Crystal record: HfGe2SiO8 (C222)

This crystal was derived from HfZr2TiO8 (C222; itself made from TiO2 by substitution) by replacing Zr by Ge, then replacing Ti by Si.

We optimised the atoms and lattice with plane-wave PBE in VASP, keeping the symmetry. For comparison we relaxed it with the machine-learned potential MACE-MPA-0.

Computing times, on virtual CPUs of a shared server
Method | k-points | One run
PBE (VASP) | 7×7×6 | 3.9 min on 2 CPUs
MACE-MPA-0 | n/a | under 1 s on 1 CPU
One run is the wall time to compute the 12-atom cell from scratch, at fixed geometry with those k-points, plus any analysis of its bands, orbitals and charges, which differs between methods.

data_HfGe2SiO8
_symmetry_space_group_name_H-M 'C222'
_symmetry_Int_Tables_number 21
_cell_length_a 5.304
_cell_length_b 9.416
_cell_length_c 5.336
_cell_angle_alpha 90
_cell_angle_beta 90
_cell_angle_gamma 90
loop_
_atom_site_label
_atom_site_fract_x
_atom_site_fract_y
_atom_site_fract_z
O1 0 0.2821 0.5
O2 0.2644 0.5436 0.2302
O3 0 0.1999 0
Si1 0 0 0
Ge1 0.25 0.75 0.2394
Hf1 0 0.5 0.5

Hf has 6 O at 2.05 Å; Si has 6 O at 1.80 to 1.88 Å; Ge has 6 O at 1.90 to 1.95 Å.

Property | PBE | MACE-MPA-0
Band gap (eV) | 2.81 | n/a
Formation energy (eV/atom) | −2.233 | n/a
Volume per atom (Å³) | 11.10 | 11.06
Bulk modulus (GPa) | n/a | 170
Harmonic-mean electron mass (m_e) | 0.438 | n/a

In PBE the gap is indirect; the valence edge is mainly O p; the conduction edge is mainly Ge s, O p and O s.

At 0 K, MACE-MPA-0 finds no imaginary vibration at the zone centre.